Trigonal KRbTeSe from first principles

This crystal was derived from CsRbTeSe (P3m1) by replacing Cs by K.

The geometry is from HSE06 (VASP, 450 eV cutoff) under symmetry constraints. Single-point runs followed with RPA@r2SCAN (VASP). Values from r2SCAN (VASP) follow a separate relaxation.

Computing times, on virtual CPUs of a shared Intel Xeon server
Method | k-points | One run
HSE06 (VASP) | 5×5×4 | not given
r2SCAN (VASP) | 6×6×4 | not given
r2SCAN+D3(BJ) (GPAW) | 6×6×4 | 95 s on 2 CPUs
MGGAC (VASP) | 6×6×4 | not given
N12-SX (VASP) | 4×4×3 | not given
RPA@r2SCAN (VASP) | n/a | not given
One run is the wall time to compute the 4-atom cell from scratch, at fixed geometry with those k-points, plus any analysis of its bands, orbitals and charges, which differs between methods. Semilocal runs correct the energies, forces and stresses of HSE06 (VASP) and N12-SX (VASP) for a coarse k-mesh, and a single run's time leaves them out. The RPA's time for a cell covers about twenty starts of its program, on the primitive cell and several k-meshes, which count as one run.

A machine-learned potential finds that this structure, once disturbed, distorts and gains at least 6 meV per atom. Spin-orbit coupling is left out of the properties listed below, though the crystal holds Te. The RPA's numerical error is about 5 meV per atom in a crystal with a clear gap and 15 in one without, or at times three times that, so it doesn't resolve smaller differences.

data_KRbTeSe
_symmetry_space_group_name_H-M 'P3m1'
_symmetry_Int_Tables_number 156
_cell_length_a 5.591
_cell_length_b 5.591
_cell_length_c 6.119
_cell_angle_alpha 90
_cell_angle_beta 90
_cell_angle_gamma 120
loop_
_atom_site_label
_atom_site_fract_x
_atom_site_fract_y
_atom_site_fract_z
Se1 0 0 0.2728
Rb1 0.6667 0.3333 0.453
Te1 0 0 0.7001
K1 0.3333 0.6667 0.9921

Property | HSE06 | r2SCAN | RPA@r2SCAN
Band gap (eV) | 1.24 | 0.67 | n/a
Formation energy (eV/atom) | −0.974 | −1.036 | −1.059
Volume per atom (Å³) | 41.41 | 41.41 | n/a
Harmonic-mean electron mass (m_e) | n/a | 0.265 | n/a

In HSE06 the gap is indirect; the valence edge is mainly Te p and Se p; the conduction edge is mainly Te p and Se p. WC in the program Quantum ESPRESSO disagrees on the band gap, giving 0.18 eV. PBEsol in the program VASP disagrees on the band gap, giving 0.22 eV.

At 0 K, PBEsol in the program VASP finds almost no stiffness against one strain.